Relaxed structures: Mg2NiN2

Biaxial strain was applied to Mg2NiN2 in the (001) plane. Positive strain is tensile. Indices refer to the conventional cell of the ordered crystal (C2/m). The atoms and the rest of the lattice relaxed, so that the only stress is the imposed one.

Mg2NiN2 (C2/m), relaxed in vdW-DF-cx (SIESTA) (doubtful: it relaxed to a cell whose proportions differ from the given one's by over 8%):
{"group": "C2/m", "cell": {"a": 10.123, "b": 4.251, "c": 6.396, "beta": 120.02}, "sites": [["Mg", "4i", 0.0377, 0, 0.2505], ["Mg", "4i", 0.1781, 0.5, 0.0814], ["N", "4i", 0.0311, 0.5, 0.2936], ["N", "4i", 0.1804, 0, 0.0983], ["Ni", "4i", 0.1279, 0.5, 0.6227]]}

Mg2NiN2 (C2/m), -1.5% biaxial strain in the (001) plane, relaxed in r2SCAN (our DFT code):
{"group": "C2/m", "cell": {"a": 10.257, "b": 4.041, "c": 6.727, "beta": 122.36}, "sites": [["Mg", "4i", 0.046, 0, 0.2464], ["Mg", "4i", 0.1799, 0.5, 0.0579], ["N", "4i", 0.0296, 0.5, 0.3088], ["N", "4i", 0.1778, 0, 0.098], ["Ni", "4i", 0.1268, 0.5, 0.6243]]}

Mg2NiN2 (C2/m), -1.5% biaxial strain in the (001) plane, relaxed in PBEsol (our DFT code):
{"group": "C2/m", "cell": {"a": 10.018, "b": 4.109, "c": 6.502, "beta": 120.71}, "sites": [["Mg", "4i", 0.0405, 0, 0.248], ["Mg", "4i", 0.1782, 0.5, 0.0713], ["N", "4i", 0.032, 0.5, 0.3022], ["N", "4i", 0.1794, 0, 0.098], ["Ni", "4i", 0.1277, 0.5, 0.6241]]}

Mg2NiN2 (C2/m), -1.5% biaxial strain in the (001) plane, relaxed in r2SCAN+rVV10 (our DFT code):
{"group": "C2/m", "cell": {"a": 10.087, "b": 4.075, "c": 6.56, "beta": 121.16}, "sites": [["Mg", "4i", 0.042, 0, 0.2464], ["Mg", "4i", 0.179, 0.5, 0.0667], ["N", "4i", 0.0313, 0.5, 0.3041], ["N", "4i", 0.1787, 0, 0.098], ["Ni", "4i", 0.1272, 0.5, 0.6238]]}

Mg2NiN2 (C2/m), -1.5% biaxial strain in the (001) plane, relaxed in HSE06 (our DFT code):
{"group": "C2/m", "cell": {"a": 10.408, "b": 3.978, "c": 6.938, "beta": 123.7}, "sites": [["Mg", "4i", 0.0509, 0, 0.2453], ["Mg", "4i", 0.1794, 0.5, 0.045], ["N", "4i", 0.0305, 0.5, 0.3189], ["N", "4i", 0.1767, 0, 0.0971], ["Ni", "4i", 0.1253, 0.5, 0.6252]]}

Mg2NiN2 (C2/m), -1.5% biaxial strain in the (001) plane, relaxed in vdW-DF-cx (SIESTA) (doubtful: it relaxed to a cell whose proportions differ from the given one's by over 8%):
{"group": "C2/m", "cell": {"a": 9.967, "b": 4.188, "c": 6.428, "beta": 119.59}, "sites": [["Mg", "4i", 0.0376, 0, 0.2509], ["Mg", "4i", 0.1775, 0.5, 0.0801], ["N", "4i", 0.0333, 0.5, 0.2962], ["N", "4i", 0.1802, 0, 0.0972], ["Ni", "4i", 0.1287, 0.5, 0.6227]]}

Mg2NiN2 (C2/m), +1.5% biaxial strain in the (001) plane, relaxed in r2SCAN (our DFT code):
{"group": "C2/m", "cell": {"a": 10.567, "b": 4.165, "c": 6.645, "beta": 123.02}, "sites": [["Mg", "4i", 0.0431, 0, 0.2438], ["Mg", "4i", 0.1821, 0.5, 0.0632], ["N", "4i", 0.0243, 0.5, 0.3015], ["N", "4i", 0.1787, 0, 0.1016], ["Ni", "4i", 0.1253, 0.5, 0.6229]]}

Mg2NiN2 (C2/m), +1.5% biaxial strain in the (001) plane, relaxed in PBEsol (our DFT code):
{"group": "C2/m", "cell": {"a": 10.323, "b": 4.234, "c": 6.436, "beta": 121.52}, "sites": [["Mg", "4i", 0.039, 0, 0.246], ["Mg", "4i", 0.1797, 0.5, 0.0746], ["N", "4i", 0.027, 0.5, 0.2959], ["N", "4i", 0.1799, 0, 0.1009], ["Ni", "4i", 0.1264, 0.5, 0.6232]]}

Mg2NiN2 (C2/m), +1.5% biaxial strain in the (001) plane, relaxed in r2SCAN+rVV10 (our DFT code):
{"group": "C2/m", "cell": {"a": 10.394, "b": 4.199, "c": 6.49, "beta": 121.92}, "sites": [["Mg", "4i", 0.0402, 0, 0.2445], ["Mg", "4i", 0.1807, 0.5, 0.0705], ["N", "4i", 0.0262, 0.5, 0.2975], ["N", "4i", 0.1793, 0, 0.1012], ["Ni", "4i", 0.1258, 0.5, 0.6227]]}

Mg2NiN2 (C2/m), +1.5% biaxial strain in the (001) plane, relaxed in HSE06 (our DFT code):
{"group": "C2/m", "cell": {"a": 10.719, "b": 4.1, "c": 6.84, "beta": 124.21}, "sites": [["Mg", "4i", 0.0465, 0, 0.2414], ["Mg", "4i", 0.1825, 0.5, 0.052], ["N", "4i", 0.0247, 0.5, 0.3106], ["N", "4i", 0.1779, 0, 0.1009], ["Ni", "4i", 0.1237, 0.5, 0.6233]]}

Mg2NiN2 (C2/m), +1.5% biaxial strain in the (001) plane, relaxed in vdW-DF-cx (SIESTA) (doubtful: it relaxed to a cell whose proportions differ from the given one's by over 8%):
{"group": "C2/m", "cell": {"a": 10.272, "b": 4.315, "c": 6.37, "beta": 120.46}, "sites": [["Mg", "4i", 0.0375, 0, 0.2498], ["Mg", "4i", 0.1787, 0.5, 0.0826], ["N", "4i", 0.0291, 0.5, 0.291], ["N", "4i", 0.1805, 0, 0.0993], ["Ni", "4i", 0.1272, 0.5, 0.6224]]}

Mg2NiN2 (C2/m), +3% biaxial strain in the (001) plane, relaxed in r2SCAN (our DFT code):
{"group": "C2/m", "cell": {"a": 10.722, "b": 4.226, "c": 6.624, "beta": 123.48}, "sites": [["Mg", "4i", 0.0419, 0, 0.2427], ["Mg", "4i", 0.1831, 0.5, 0.0652], ["N", "4i", 0.0219, 0.5, 0.2987], ["N", "4i", 0.1789, 0, 0.1033], ["Ni", "4i", 0.1247, 0.5, 0.6224]]}

Mg2NiN2 (C2/m), +3% biaxial strain in the (001) plane, relaxed in PBEsol (our DFT code):
{"group": "C2/m", "cell": {"a": 10.475, "b": 4.296, "c": 6.421, "beta": 122.03}, "sites": [["Mg", "4i", 0.0384, 0, 0.2451], ["Mg", "4i", 0.1806, 0.5, 0.0759], ["N", "4i", 0.0247, 0.5, 0.2935], ["N", "4i", 0.1799, 0, 0.1024], ["Ni", "4i", 0.1258, 0.5, 0.6229]]}

Mg2NiN2 (C2/m), +3% biaxial strain in the (001) plane, relaxed in r2SCAN+rVV10 (our DFT code):
{"group": "C2/m", "cell": {"a": 10.547, "b": 4.261, "c": 6.475, "beta": 122.42}, "sites": [["Mg", "4i", 0.0395, 0, 0.2437], ["Mg", "4i", 0.1815, 0.5, 0.0719], ["N", "4i", 0.0239, 0.5, 0.295], ["N", "4i", 0.1794, 0, 0.1027], ["Ni", "4i", 0.1252, 0.5, 0.6223]]}

Mg2NiN2 (C2/m), +3% biaxial strain in the (001) plane, relaxed in HSE06 (our DFT code):
{"group": "C2/m", "cell": {"a": 10.876, "b": 4.16, "c": 6.809, "beta": 124.59}, "sites": [["Mg", "4i", 0.0447, 0, 0.2399], ["Mg", "4i", 0.1838, 0.5, 0.0548], ["N", "4i", 0.022, 0.5, 0.3072], ["N", "4i", 0.1783, 0, 0.1028], ["Ni", "4i", 0.1231, 0.5, 0.6226]]}

Mg2NiN2 (C2/m), +3% biaxial strain in the (001) plane, relaxed in vdW-DF-cx (SIESTA) (doubtful: it relaxed to a cell whose proportions differ from the given one's by over 8%):
{"group": "C2/m", "cell": {"a": 10.424, "b": 4.379, "c": 6.348, "beta": 120.92}, "sites": [["Mg", "4i", 0.0369, 0, 0.2491], ["Mg", "4i", 0.1795, 0.5, 0.0844], ["N", "4i", 0.027, 0.5, 0.2885], ["N", "4i", 0.1806, 0, 0.1009], ["Ni", "4i", 0.1265, 0.5, 0.6222]]}

Mg2NiN2 (C2/m), +3% biaxial strain in the (001) plane, other dimensions held, relaxed in r2SCAN (our DFT code):
{"group": "C2/m", "cell": {"a": 10.724, "b": 4.226, "c": 6.736, "beta": 123.39}, "sites": [["Mg", "4i", 0.0431, 0, 0.2419], ["Mg", "4i", 0.1827, 0.5, 0.0595], ["N", "4i", 0.0227, 0.5, 0.3027], ["N", "4i", 0.1792, 0, 0.1026], ["Ni", "4i", 0.1246, 0.5, 0.6222]]}

Mg2NiN2 (C2/m), +3% biaxial strain in the (001) plane, other dimensions held, relaxed in PBEsol (our DFT code):
{"group": "C2/m", "cell": {"a": 10.475, "b": 4.296, "c": 6.514, "beta": 121.83}, "sites": [["Mg", "4i", 0.0392, 0, 0.2441], ["Mg", "4i", 0.1806, 0.5, 0.0708], ["N", "4i", 0.0251, 0.5, 0.2969], ["N", "4i", 0.1805, 0, 0.1028], ["Ni", "4i", 0.1255, 0.5, 0.6223]]}

Mg2NiN2 (C2/m), +3% biaxial strain in the (001) plane, other dimensions held, relaxed in r2SCAN+rVV10 (our DFT code):
{"group": "C2/m", "cell": {"a": 10.548, "b": 4.261, "c": 6.572, "beta": 122.25}, "sites": [["Mg", "4i", 0.0404, 0, 0.2427], ["Mg", "4i", 0.1814, 0.5, 0.0668], ["N", "4i", 0.0244, 0.5, 0.2984], ["N", "4i", 0.1798, 0, 0.1026], ["Ni", "4i", 0.125, 0.5, 0.6218]]}

Mg2NiN2 (C2/m), +3% biaxial strain in the (001) plane, other dimensions held, relaxed in HSE06 (our DFT code):
{"group": "C2/m", "cell": {"a": 10.88, "b": 4.16, "c": 6.94, "beta": 124.62}, "sites": [["Mg", "4i", 0.0463, 0, 0.2395], ["Mg", "4i", 0.1827, 0.5, 0.0486], ["N", "4i", 0.0234, 0.5, 0.3117], ["N", "4i", 0.1783, 0, 0.1014], ["Ni", "4i", 0.123, 0.5, 0.6227]]}

Mg2NiN2 (C2/m), +3% biaxial strain in the (001) plane, other dimensions held, relaxed in vdW-DF-cx (SIESTA) (doubtful: it relaxed to a cell whose proportions differ from the given one's by over 8%):
{"group": "C2/m", "cell": {"a": 10.423, "b": 4.379, "c": 6.444, "beta": 120.76}, "sites": [["Mg", "4i", 0.0376, 0, 0.248], ["Mg", "4i", 0.1794, 0.5, 0.0797], ["N", "4i", 0.0275, 0.5, 0.2919], ["N", "4i", 0.1811, 0, 0.1013], ["Ni", "4i", 0.1263, 0.5, 0.6217]]}
